Relaxed structures: Na3YCl6

The crystal structure of Na3YCl6 was changed from P21/c to Fm-3m or R-3. The composition was held, and the atoms and the lattice relaxed within each structure's symmetry.

Na3YCl6 (P21/c), relaxed in r2SCAN (VASP):
{"group": "P2_1/c", "cell": {"a": 6.767, "b": 7.247, "c": 12.046, "beta": 122.94}, "sites": [["Cl", "4e", 0.0957, 0.5657, 0.2409], ["Cl", "4e", 0.2529, 0.1943, 0.0818], ["Cl", "4e", 0.3838, 0.6811, 0.0659], ["Na", "2b", 0.5, 0, 0], ["Na", "4e", 0.2922, 0.5822, 0.7614], ["Y", "2c", 0, 0, 0.5]]}

Na3YCl6 (P21/c), relaxed in PBEsol (Quantum ESPRESSO):
{"group": "P2_1/c", "cell": {"a": 6.78, "b": 7.251, "c": 12.041, "beta": 123.15}, "sites": [["Cl", "4e", 0.0959, 0.5663, 0.2394], ["Cl", "4e", 0.2536, 0.1978, 0.0824], ["Cl", "4e", 0.3797, 0.681, 0.0649], ["Na", "2b", 0.5, 0, 0], ["Na", "4e", 0.2913, 0.5813, 0.7612], ["Y", "2c", 0, 0, 0.5]]}

Na3YCl6 (Fm-3m), unstable to distortion according to a learned potential, relaxed in r2SCAN (VASP):
{"group": "Fm-3m", "cell": {"a": 10.491}, "sites": [["Cl", "24e", 0, 0, 0.248], ["Na", "4b", 0, 0, 0.5], ["Na", "8c", 0.25, 0.25, 0.25], ["Y", "4a", 0, 0, 0]]}

Na3YCl6 (Fm-3m), unstable to distortion according to a learned potential, relaxed in PBEsol (Quantum ESPRESSO):
{"group": "Fm-3m", "cell": {"a": 10.459}, "sites": [["Cl", "24e", 0, 0, 0.247], ["Na", "4b", 0, 0, 0.5], ["Na", "8c", 0.25, 0.25, 0.25], ["Y", "4a", 0, 0, 0]]}

Na3YCl6 (Fm-3m), unstable to distortion according to a learned potential, relaxed in PBE (CP2K):
{"group": "Fm-3m", "cell": {"a": 10.586}, "sites": [["Cl", "24e", 0, 0, 0.2461], ["Na", "4b", 0, 0, 0.5], ["Na", "8c", 0.25, 0.25, 0.25], ["Y", "4a", 0, 0, 0]]}

Na3YCl6 (R-3), relaxed in r2SCAN (VASP):
{"group": "R-3", "cell": {"a": 6.966, "c": 18.746}, "sites": [["Cl", "18f", 0.021, 0.7104, 0.0859], ["Na", "3b", 0, 0, 0.5], ["Na", "6c", 0, 0, 0.1952], ["Y", "3a", 0, 0, 0]]}

Na3YCl6 (R-3), relaxed in PBE (CP2K):
{"group": "R-3", "cell": {"a": 7.173, "c": 18.623}, "sites": [["Cl", "18f", 0.0233, 0.7194, 0.0865], ["Na", "3b", 0, 0, 0.5], ["Na", "6c", 0, 0, 0.2027], ["Y", "3a", 0, 0, 0]]}
